Relaxed structures: MgTiO3

In MgTiO3, one Mg atom in 8 was replaced by Cd, Sn or Pb. All runs used one cell of 40 atoms, in which the atoms and the lattice relaxed.

Cd substituting for Mg in MgTiO3 (R-3), 1 in 8, relaxed in HSE06:
{"group": "R3", "cell": {"a": 10.146, "c": 13.979}, "sites": [["Cd", "3a", 0, 0, 0.8636], ["Mg", "3a", 0, 0, 0.145], ["Mg", "9b", 0.0007, 0.4993, 0.8562], ["Mg", "9b", 0.0032, 0.502, 0.1447], ["O", "9b", 0.0068, 0.8459, 0.7408], ["O", "9b", 0.0079, 0.3222, 0.0816], ["O", "9b", 0.0083, 0.8236, 0.0776], ["O", "9b", 0.0193, 0.1735, 0.5862], ["O", "9b", 0.0204, 0.6727, 0.5856], ["O", "9b", 0.1409, 0.4649, 0.5886], ["O", "9b", 0.1555, 0.0097, 0.2552], ["O", "9b", 0.1756, 0.1542, 0.4128], ["Ti", "3a", 0, 0, 0.3545], ["Ti", "3a", 0, 0, 0.6434], ["Ti", "9b", 0.0003, 0.4981, 0.3554], ["Ti", "9b", 0.1669, 0.8297, 0.9799]]}

Cd substituting for Mg in MgTiO3 (R-3), 1 in 8, relaxed in PBEsol:
{"group": "R3", "cell": {"a": 10.157, "c": 13.961}, "sites": [["Cd", "3a", 0, 0, 0.8634], ["Mg", "3a", 0, 0, 0.145], ["Mg", "9b", 0.0007, 0.4995, 0.856], ["Mg", "9b", 0.0028, 0.5018, 0.1448], ["O", "9b", 0.0064, 0.846, 0.7412], ["O", "9b", 0.0083, 0.3223, 0.0819], ["O", "9b", 0.0086, 0.8237, 0.0781], ["O", "9b", 0.0193, 0.1739, 0.5859], ["O", "9b", 0.0205, 0.6733, 0.5853], ["O", "9b", 0.1414, 0.4652, 0.588], ["O", "9b", 0.1554, 0.0096, 0.2547], ["O", "9b", 0.1758, 0.1543, 0.4133], ["Ti", "3a", 0, 0, 0.3551], ["Ti", "3a", 0, 0, 0.6432], ["Ti", "9b", 0.0002, 0.498, 0.3558], ["Ti", "9b", 0.1667, 0.8295, 0.9794]]}

Cd substituting for Mg in MgTiO3 (R-3), 1 in 8, relaxed in r2SCAN:
{"group": "R3", "cell": {"a": 10.169, "c": 13.984}, "sites": [["Cd", "3a", 0, 0, 0.8633], ["Mg", "3a", 0, 0, 0.1454], ["Mg", "9b", 0.0007, 0.4995, 0.8556], ["Mg", "9b", 0.0032, 0.502, 0.1452], ["O", "9b", 0.0061, 0.8454, 0.7414], ["O", "9b", 0.0082, 0.3229, 0.0821], ["O", "9b", 0.0085, 0.8243, 0.078], ["O", "9b", 0.0187, 0.1736, 0.5858], ["O", "9b", 0.02, 0.673, 0.585], ["O", "9b", 0.1412, 0.465, 0.5882], ["O", "9b", 0.1553, 0.009, 0.2546], ["O", "9b", 0.1757, 0.1548, 0.4133], ["Ti", "3a", 0, 0, 0.3553], ["Ti", "3a", 0, 0, 0.6429], ["Ti", "9b", 0.0002, 0.4978, 0.3561], ["Ti", "9b", 0.1669, 0.8294, 0.9791]]}

Cd substituting for Mg in MgTiO3 (R-3), 1 in 8, relaxed in r2SCAN+rVV10:
{"group": "R3", "cell": {"a": 10.15, "c": 13.931}, "sites": [["Cd", "3a", 0, 0, 0.8638], ["Mg", "3a", 0, 0, 0.1454], ["Mg", "9b", 0.0007, 0.4996, 0.8557], ["Mg", "9b", 0.0032, 0.5019, 0.1451], ["O", "9b", 0.0058, 0.8453, 0.7415], ["O", "9b", 0.0085, 0.3231, 0.0821], ["O", "9b", 0.0087, 0.8246, 0.078], ["O", "9b", 0.0186, 0.1737, 0.5857], ["O", "9b", 0.0201, 0.6732, 0.5849], ["O", "9b", 0.1411, 0.4647, 0.5878], ["O", "9b", 0.1551, 0.0087, 0.2545], ["O", "9b", 0.1759, 0.1551, 0.4135], ["Ti", "3a", 0, 0, 0.3554], ["Ti", "3a", 0, 0, 0.643], ["Ti", "9b", 0.0003, 0.498, 0.3561], ["Ti", "9b", 0.167, 0.8296, 0.9792]]}

Cd substituting for Mg in MgTiO3 (R-3), 1 in 8, relaxed in HISS:
{"group": "R3", "cell": {"a": 10.111, "c": 13.923}, "sites": [["Cd", "3a", 0, 0, 0.8638], ["Mg", "3a", 0, 0, 0.1448], ["Mg", "9b", 0.0006, 0.4995, 0.8565], ["Mg", "9b", 0.0032, 0.5018, 0.1443], ["O", "9b", 0.007, 0.8464, 0.7407], ["O", "9b", 0.008, 0.3219, 0.0811], ["O", "9b", 0.0084, 0.8235, 0.0774], ["O", "9b", 0.0195, 0.1736, 0.5865], ["O", "9b", 0.0208, 0.6729, 0.586], ["O", "9b", 0.1412, 0.4652, 0.5887], ["O", "9b", 0.1555, 0.0098, 0.2555], ["O", "9b", 0.1756, 0.1541, 0.4127], ["Ti", "3a", 0, 0, 0.3541], ["Ti", "3a", 0, 0, 0.644], ["Ti", "9b", 0.0005, 0.4986, 0.3546], ["Ti", "9b", 0.1672, 0.8303, 0.9805]]}

Sn substituting for Mg in MgTiO3 (R-3), 1 in 8, relaxed in HSE06:
{"group": "R3", "cell": {"a": 10.192, "c": 14.045}, "sites": [["Mg", "3a", 0, 0, 0.1445], ["Mg", "9b", 0.0016, 0.4997, 0.857], ["Mg", "9b", 0.0067, 0.5037, 0.1444], ["O", "9b", 0.0061, 0.8455, 0.7396], ["O", "9b", 0.0073, 0.8239, 0.0765], ["O", "9b", 0.0081, 0.3219, 0.0831], ["O", "9b", 0.0183, 0.1716, 0.5853], ["O", "9b", 0.0223, 0.6715, 0.585], ["O", "9b", 0.1303, 0.4548, 0.5892], ["O", "9b", 0.1533, 0.0084, 0.256], ["O", "9b", 0.1754, 0.1533, 0.413], ["Sn", "3a", 0, 0, 0.8642], ["Ti", "3a", 0, 0, 0.3539], ["Ti", "3a", 0, 0, 0.6411], ["Ti", "9b", 0.1635, 0.3335, 0.6886], ["Ti", "9b", 0.1687, 0.8285, 0.9812]]}

Sn substituting for Mg in MgTiO3 (R-3), 1 in 8, relaxed in PBEsol:
{"group": "R3", "cell": {"a": 10.196, "c": 14.021}, "sites": [["Mg", "3a", 0, 0, 0.1445], ["Mg", "9b", 0.0017, 0.5004, 0.8567], ["Mg", "9b", 0.0062, 0.5033, 0.1445], ["O", "9b", 0.0056, 0.8459, 0.7403], ["O", "9b", 0.0078, 0.8242, 0.0771], ["O", "9b", 0.0084, 0.3219, 0.0833], ["O", "9b", 0.0184, 0.1724, 0.5849], ["O", "9b", 0.0224, 0.6721, 0.5847], ["O", "9b", 0.133, 0.4575, 0.5884], ["O", "9b", 0.1534, 0.0083, 0.2555], ["O", "9b", 0.1755, 0.1535, 0.4136], ["Sn", "3a", 0, 0, 0.8637], ["Ti", "3a", 0, 0, 0.3544], ["Ti", "3a", 0, 0, 0.6407], ["Ti", "9b", 0.164, 0.3336, 0.6889], ["Ti", "9b", 0.1688, 0.8285, 0.981]]}

Sn substituting for Mg in MgTiO3 (R-3), 1 in 8, relaxed in r2SCAN:
{"group": "R3", "cell": {"a": 10.209, "c": 14.037}, "sites": [["Mg", "3a", 0, 0, 0.1449], ["Mg", "9b", 0.0018, 0.5005, 0.8561], ["Mg", "9b", 0.0065, 0.5034, 0.1449], ["O", "9b", 0.0056, 0.8459, 0.741], ["O", "9b", 0.0078, 0.8246, 0.0773], ["O", "9b", 0.0086, 0.3227, 0.0832], ["O", "9b", 0.0175, 0.1721, 0.5848], ["O", "9b", 0.0218, 0.6722, 0.5847], ["O", "9b", 0.1335, 0.4579, 0.5884], ["O", "9b", 0.1533, 0.0077, 0.2553], ["O", "9b", 0.1754, 0.1541, 0.4135], ["Sn", "3a", 0, 0, 0.8628], ["Ti", "3a", 0, 0, 0.3547], ["Ti", "3a", 0, 0, 0.6403], ["Ti", "9b", 0.1641, 0.3338, 0.6892], ["Ti", "9b", 0.1691, 0.8287, 0.9807]]}

Sn substituting for Mg in MgTiO3 (R-3), 1 in 8, relaxed in r2SCAN+rVV10:
{"group": "R3", "cell": {"a": 10.19, "c": 13.978}, "sites": [["Mg", "3a", 0, 0, 0.1449], ["Mg", "9b", 0.0017, 0.5006, 0.8563], ["Mg", "9b", 0.0065, 0.5034, 0.1448], ["O", "9b", 0.0053, 0.846, 0.7413], ["O", "9b", 0.0079, 0.8249, 0.0772], ["O", "9b", 0.0088, 0.3229, 0.0833], ["O", "9b", 0.0174, 0.1722, 0.5849], ["O", "9b", 0.0218, 0.6725, 0.5845], ["O", "9b", 0.1334, 0.4578, 0.5879], ["O", "9b", 0.1531, 0.0074, 0.2552], ["O", "9b", 0.1756, 0.1543, 0.4137], ["Sn", "3a", 0, 0, 0.8634], ["Ti", "3a", 0, 0, 0.3547], ["Ti", "3a", 0, 0, 0.6405], ["Ti", "9b", 0.164, 0.3335, 0.6891], ["Ti", "9b", 0.1691, 0.8287, 0.9807]]}

Sn substituting for Mg in MgTiO3 (R-3), 1 in 8, relaxed in HISS:
{"group": "R3", "cell": {"a": 10.162, "c": 13.981}, "sites": [["Mg", "3a", 0, 0, 0.1441], ["Mg", "9b", 0.0015, 0.4998, 0.8573], ["Mg", "9b", 0.007, 0.5037, 0.1441], ["O", "9b", 0.0066, 0.8463, 0.7399], ["O", "9b", 0.0073, 0.8239, 0.0759], ["O", "9b", 0.0085, 0.3217, 0.0827], ["O", "9b", 0.0184, 0.1714, 0.5857], ["O", "9b", 0.0227, 0.672, 0.5854], ["O", "9b", 0.1287, 0.4533, 0.5889], ["O", "9b", 0.1531, 0.0084, 0.2563], ["O", "9b", 0.1754, 0.1532, 0.4128], ["Sn", "3a", 0, 0, 0.8651], ["Ti", "3a", 0, 0, 0.3534], ["Ti", "3a", 0, 0, 0.6419], ["Ti", "9b", 0.0003, 0.4971, 0.3545], ["Ti", "9b", 0.1691, 0.8293, 0.9817]]}

Pb substituting for Mg in MgTiO3 (R-3), 1 in 8, relaxed in HSE06:
{"group": "R3", "cell": {"a": 10.215, "c": 14.079}, "sites": [["Mg", "3a", 0, 0, 0.1448], ["Mg", "9b", 0.0011, 0.4986, 0.8574], ["Mg", "9b", 0.0077, 0.5045, 0.1443], ["O", "9b", 0.0049, 0.8425, 0.7377], ["O", "9b", 0.0071, 0.825, 0.0749], ["O", "9b", 0.0078, 0.3218, 0.0839], ["O", "9b", 0.0185, 0.1706, 0.5851], ["O", "9b", 0.0223, 0.6703, 0.5841], ["O", "9b", 0.1238, 0.4483, 0.5896], ["O", "9b", 0.1522, 0.0077, 0.2564], ["O", "9b", 0.1757, 0.1528, 0.4128], ["Pb", "3a", 0, 0, 0.8705], ["Ti", "3a", 0, 0, 0.3538], ["Ti", "3a", 0, 0, 0.6418], ["Ti", "9b", 0.0009, 0.4964, 0.3556], ["Ti", "9b", 0.1688, 0.8277, 0.9813]]}

Pb substituting for Mg in MgTiO3 (R-3), 1 in 8, relaxed in PBEsol:
{"group": "R3", "cell": {"a": 10.225, "c": 14.052}, "sites": [["Mg", "3a", 0, 0, 0.1449], ["Mg", "9b", 0.0012, 0.4992, 0.8572], ["Mg", "9b", 0.0073, 0.5042, 0.1443], ["O", "9b", 0.0042, 0.8425, 0.7382], ["O", "9b", 0.0075, 0.8252, 0.0754], ["O", "9b", 0.008, 0.3216, 0.0841], ["O", "9b", 0.0185, 0.1709, 0.5847], ["O", "9b", 0.0226, 0.6708, 0.5837], ["O", "9b", 0.1241, 0.4483, 0.5888], ["O", "9b", 0.1521, 0.0075, 0.2559], ["O", "9b", 0.1759, 0.1528, 0.4135], ["Pb", "3a", 0, 0, 0.8706], ["Ti", "3a", 0, 0, 0.3545], ["Ti", "3a", 0, 0, 0.6417], ["Ti", "9b", 0.0008, 0.4966, 0.3559], ["Ti", "9b", 0.169, 0.8277, 0.9809]]}

Pb substituting for Mg in MgTiO3 (R-3), 1 in 8, relaxed in r2SCAN:
{"group": "R3", "cell": {"a": 10.24, "c": 14.074}, "sites": [["Mg", "3a", 0, 0, 0.1453], ["Mg", "9b", 0.0011, 0.4991, 0.8567], ["Mg", "9b", 0.0075, 0.5044, 0.1448], ["O", "9b", 0.0042, 0.842, 0.7384], ["O", "9b", 0.0074, 0.8257, 0.0754], ["O", "9b", 0.0082, 0.3225, 0.0842], ["O", "9b", 0.0178, 0.1706, 0.5846], ["O", "9b", 0.0219, 0.6706, 0.5835], ["O", "9b", 0.1241, 0.4483, 0.589], ["O", "9b", 0.1519, 0.0069, 0.2558], ["O", "9b", 0.1758, 0.1534, 0.4134], ["Pb", "3a", 0, 0, 0.8709], ["Ti", "3a", 0, 0, 0.3546], ["Ti", "3a", 0, 0, 0.6414], ["Ti", "9b", 0.0008, 0.4964, 0.3563], ["Ti", "9b", 0.1691, 0.8276, 0.9805]]}

Pb substituting for Mg in MgTiO3 (R-3), 1 in 8, relaxed in r2SCAN+rVV10:
{"group": "R3", "cell": {"a": 10.221, "c": 14.012}, "sites": [["Mg", "3a", 0, 0, 0.1452], ["Mg", "9b", 0.0011, 0.4993, 0.8568], ["Mg", "9b", 0.0074, 0.5042, 0.1446], ["O", "9b", 0.0039, 0.8421, 0.7388], ["O", "9b", 0.0075, 0.826, 0.0753], ["O", "9b", 0.0086, 0.3227, 0.0841], ["O", "9b", 0.0177, 0.1706, 0.5847], ["O", "9b", 0.0221, 0.671, 0.5834], ["O", "9b", 0.1237, 0.4478, 0.5883], ["O", "9b", 0.1517, 0.0065, 0.2556], ["O", "9b", 0.176, 0.1537, 0.4136], ["Pb", "3a", 0, 0, 0.872], ["Ti", "3a", 0, 0, 0.3548], ["Ti", "3a", 0, 0, 0.6419], ["Ti", "9b", 0.0011, 0.4967, 0.3561], ["Ti", "9b", 0.1693, 0.8278, 0.9805]]}

Pb substituting for Mg in MgTiO3 (R-3), 1 in 8, relaxed in HISS:
{"group": "R3", "cell": {"a": 10.182, "c": 14.018}, "sites": [["Mg", "3a", 0, 0, 0.1446], ["Mg", "9b", 0.0011, 0.4988, 0.8578], ["Mg", "9b", 0.0078, 0.5042, 0.1439], ["O", "9b", 0.0052, 0.8432, 0.7378], ["O", "9b", 0.0072, 0.825, 0.0745], ["O", "9b", 0.0081, 0.3216, 0.0833], ["O", "9b", 0.0188, 0.1706, 0.5855], ["O", "9b", 0.023, 0.6708, 0.5846], ["O", "9b", 0.1234, 0.4479, 0.5894], ["O", "9b", 0.1522, 0.0078, 0.2567], ["O", "9b", 0.1757, 0.1528, 0.4128], ["Pb", "3a", 0, 0, 0.871], ["Ti", "3a", 0, 0, 0.3534], ["Ti", "3a", 0, 0, 0.6425], ["Ti", "9b", 0.0012, 0.4971, 0.3547], ["Ti", "9b", 0.1693, 0.8286, 0.9819]]}
